Computed properties of Sc6InBi2S3 (C2/m)

Sc6InBi2S3 was derived from Sc2InS (R-3m) by replacing 66.7% of the In by Ga in an ordered pattern, then replacing Ga by Bi.

How was it computed?
The geometry is from r2SCAN (500 eV cutoff) under symmetry constraints. Values from the hybrid HSE06 and PBEsol follow a separate relaxation.

Computing times, on virtual CPUs of a shared AMD EPYC server
Method | k-points | One run
r2SCAN | 6×6×4 | 91 s on 1 CPU
PBEsol | 6×6×4 | 60 s on 1 CPU
r2SCAN+rVV10 | 6×6×4 | 54 s on 1 CPU
HSE06 | 6×6×4 | 90 s on 6 CPUs
One run is the wall time to compute the 12-atom cell from scratch, at fixed geometry with those k-points, plus any analysis of its bands, orbitals and charges, which differs between methods.

The formation energy's elemental references include the S8 molecule. HSE06 tends to make a metal's bands too wide and its moments too large, so a GGA is often nearer to measurement. The density of states is a broadened average over interpolated bands, and can be 20% or more from the value at the Fermi level itself.

Where are the atoms?
data_Sc6InBi2S3
_symmetry_space_group_name_H-M 'C2/m'
_symmetry_Int_Tables_number 12
_cell_length_a 6.451
_cell_length_b 11.171
_cell_length_c 7.472
_cell_angle_alpha 90
_cell_angle_beta 106.73
_cell_angle_gamma 90
loop_
_atom_site_label
_atom_site_fract_x
_atom_site_fract_y
_atom_site_fract_z
S1 0 0.1661 0.5
S2 0 0.5 0.5
Sc1 0.2331 0 0.6968
Sc2 0.2692 0.1671 0.3057
Bi1 0 0.3326 0
In1 0 0 0

What does the calculation predict?
Formation energy (eV/atom): r2SCAN gives −1.363, HSE06 gives −1.308, PBEsol gives −1.295
Volume per atom (Å³): r2SCAN gives 21.49, HSE06 gives 21.30, PBEsol gives 20.74
Bulk modulus (GPa): PBEsol gives 81
Density of states within 0.4 eV of E_F (states/eV per atom): r2SCAN gives 0.61, HSE06 gives 0.45, PBEsol gives 0.61
Shear modulus (GPa): PBEsol gives 29
Debye temperature from elasticity (K): PBEsol gives 269

It has no band gap in r2SCAN, and the states at the Fermi level are mainly Sc d. It has none in HSE06 either.

What is known of its stability?
At 0 K, r2SCAN finds no imaginary vibration at the zone centre.